Relaxed structures: Sn2Sb2Te3S2

In Sn2Sb2Te3S2, every Sn atom was replaced by Ge or Pb. Each began in the structure of Sn2Sb2Te3S2, and the atoms and the lattice relaxed within its symmetry.

Sn2Sb2Te3S2 (Cm), unstable to distortion according to a learned potential, relaxed in LDA (CP2K):
{"group": "Cm", "cell": {"a": 13.141, "b": 5.914, "c": 9.268, "beta": 133.13}, "sites": [["S", "2a", 0.0223, 0, 0.0282], ["S", "2a", 0.3737, 0, 0.1716], ["Sb", "2a", 0.1171, 0, 0.8283], ["Sb", "2a", 0.4014, 0.5, 0.2088], ["Sn", "2a", 0.2781, 0, 0.3554], ["Sn", "2a", 0.4947, 0, 0.9925], ["Te", "2a", 0.107, 0.5, 0.7995], ["Te", "2a", 0.2005, 0, 0.6037], ["Te", "2a", 0.3052, 0.5, 0.412]]}

Ge2Sb2Te3S2 (Cm), unstable to distortion according to a learned potential, relaxed in r2SCAN (VASP):
{"group": "Cm", "cell": {"a": 13.17, "b": 5.855, "c": 9.484, "beta": 133.7}, "sites": [["Ge", "2a", 0.2618, 0, 0.3188], ["Ge", "2a", 0.4945, 0, 0.984], ["S", "2a", 0.0282, 0, 0.0328], ["S", "2a", 0.3698, 0, 0.1801], ["Sb", "2a", 0.1217, 0, 0.82], ["Sb", "2a", 0.3968, 0.5, 0.2136], ["Te", "2a", 0.1037, 0.5, 0.8163], ["Te", "2a", 0.2209, 0, 0.629], ["Te", "2a", 0.3026, 0.5, 0.4054]]}

Ge2Sb2Te3S2 (Cm), unstable to distortion according to a learned potential, relaxed in PBEsol (VASP):
{"group": "Cm", "cell": {"a": 12.869, "b": 5.774, "c": 9.125, "beta": 133.38}, "sites": [["Ge", "2a", 0.003, 0.5, 0.9964], ["Ge", "2a", 0.2713, 0, 0.3407], ["S", "2a", 0.0251, 0, 0.0323], ["S", "2a", 0.3768, 0, 0.1818], ["Sb", "2a", 0.1173, 0, 0.8248], ["Sb", "2a", 0.4079, 0.5, 0.2179], ["Te", "2a", 0.0943, 0.5, 0.7937], ["Te", "2a", 0.2105, 0, 0.6097], ["Te", "2a", 0.2938, 0.5, 0.4027]]}

Ge2Sb2Te3S2 (Cm), unstable to distortion according to a learned potential, relaxed in LDA (CP2K):
{"group": "Cm", "cell": {"a": 12.758, "b": 5.762, "c": 9.115, "beta": 133.23}, "sites": [["Ge", "2a", 0.2697, 0, 0.3335], ["Ge", "2a", 0.4972, 0, 0.9913], ["S", "2a", 0.0263, 0, 0.035], ["S", "2a", 0.3774, 0, 0.1824], ["Sb", "2a", 0.1154, 0, 0.8182], ["Sb", "2a", 0.4031, 0.5, 0.2141], ["Te", "2a", 0.0986, 0.5, 0.8014], ["Te", "2a", 0.217, 0, 0.6172], ["Te", "2a", 0.2953, 0.5, 0.4069]]}

Pb2Sb2Te3S2 (Cm), unstable to distortion according to a learned potential, relaxed in PBEsol (VASP):
{"group": "Cm", "cell": {"a": 13.497, "b": 6.012, "c": 9.518, "beta": 133.31}, "sites": [["Pb", "2a", 0.2903, 0, 0.3895], ["Pb", "2a", 0.4939, 0, 0.9899], ["S", "2a", 0.0228, 0, 0.0135], ["S", "2a", 0.3705, 0, 0.1617], ["Sb", "2a", 0.1192, 0, 0.853], ["Sb", "2a", 0.4067, 0.5, 0.2163], ["Te", "2a", 0.1094, 0.5, 0.7933], ["Te", "2a", 0.1813, 0, 0.5855], ["Te", "2a", 0.3059, 0.5, 0.3974]]}

Pb2Sb2Te3S2 (Cm), unstable to distortion according to a learned potential, relaxed in LDA (CP2K):
{"group": "Cm", "cell": {"a": 13.297, "b": 5.966, "c": 9.415, "beta": 133.07}, "sites": [["Pb", "2a", 0.2901, 0, 0.3852], ["Pb", "2a", 0.4966, 0, 0.9917], ["S", "2a", 0.0221, 0, 0.0157], ["S", "2a", 0.3721, 0, 0.1626], ["Sb", "2a", 0.1184, 0, 0.8516], ["Sb", "2a", 0.4077, 0.5, 0.2197], ["Te", "2a", 0.1077, 0.5, 0.7894], ["Te", "2a", 0.1841, 0, 0.5852], ["Te", "2a", 0.3013, 0.5, 0.3988]]}

Ge2Sb2Te3S2 (Cm), held on the lattice of Sn2Sb2Te3S2, relaxed in r2SCAN (VASP):
{"group": "Cm", "cell": {"a": 13.711, "b": 6.011, "c": 9.628, "beta": 133.78}, "sites": [["Ge", "2a", 0.0279, 0.5, 0.0119], ["Ge", "2a", 0.2632, 0, 0.3206], ["S", "2a", 0.036, 0, 0.0372], ["S", "2a", 0.3584, 0, 0.1699], ["Sb", "2a", 0.1237, 0, 0.8342], ["Sb", "2a", 0.4168, 0.5, 0.2393], ["Te", "2a", 0.0929, 0.5, 0.8032], ["Te", "2a", 0.1882, 0, 0.599], ["Te", "2a", 0.293, 0.5, 0.3847]]}

Ge2Sb2Te3S2 (Cm), held on the lattice of Sn2Sb2Te3S2, relaxed in PBEsol (VASP):
{"group": "Cm", "cell": {"a": 13.243, "b": 5.937, "c": 9.311, "beta": 133.23}, "sites": [["Ge", "2a", 0.0157, 0.5, 0.0069], ["Ge", "2a", 0.269, 0, 0.336], ["S", "2a", 0.031, 0, 0.0387], ["S", "2a", 0.3661, 0, 0.1729], ["Sb", "2a", 0.1201, 0, 0.8287], ["Sb", "2a", 0.4134, 0.5, 0.225], ["Te", "2a", 0.0921, 0.5, 0.7974], ["Te", "2a", 0.1994, 0, 0.6015], ["Te", "2a", 0.2933, 0.5, 0.3928]]}

Ge2Sb2Te3S2 (Cm), held on the lattice of Sn2Sb2Te3S2, relaxed in LDA (CP2K):
{"group": "Cm", "cell": {"a": 13.143, "b": 5.914, "c": 9.269, "beta": 133.14}, "sites": [["Ge", "2a", 0.015, 0.5, 0.0072], ["Ge", "2a", 0.2685, 0, 0.3324], ["S", "2a", 0.0311, 0, 0.0408], ["S", "2a", 0.3665, 0, 0.1728], ["Sb", "2a", 0.1199, 0, 0.8251], ["Sb", "2a", 0.4136, 0.5, 0.2255], ["Te", "2a", 0.092, 0.5, 0.7987], ["Te", "2a", 0.2016, 0, 0.6036], ["Te", "2a", 0.2921, 0.5, 0.3939]]}
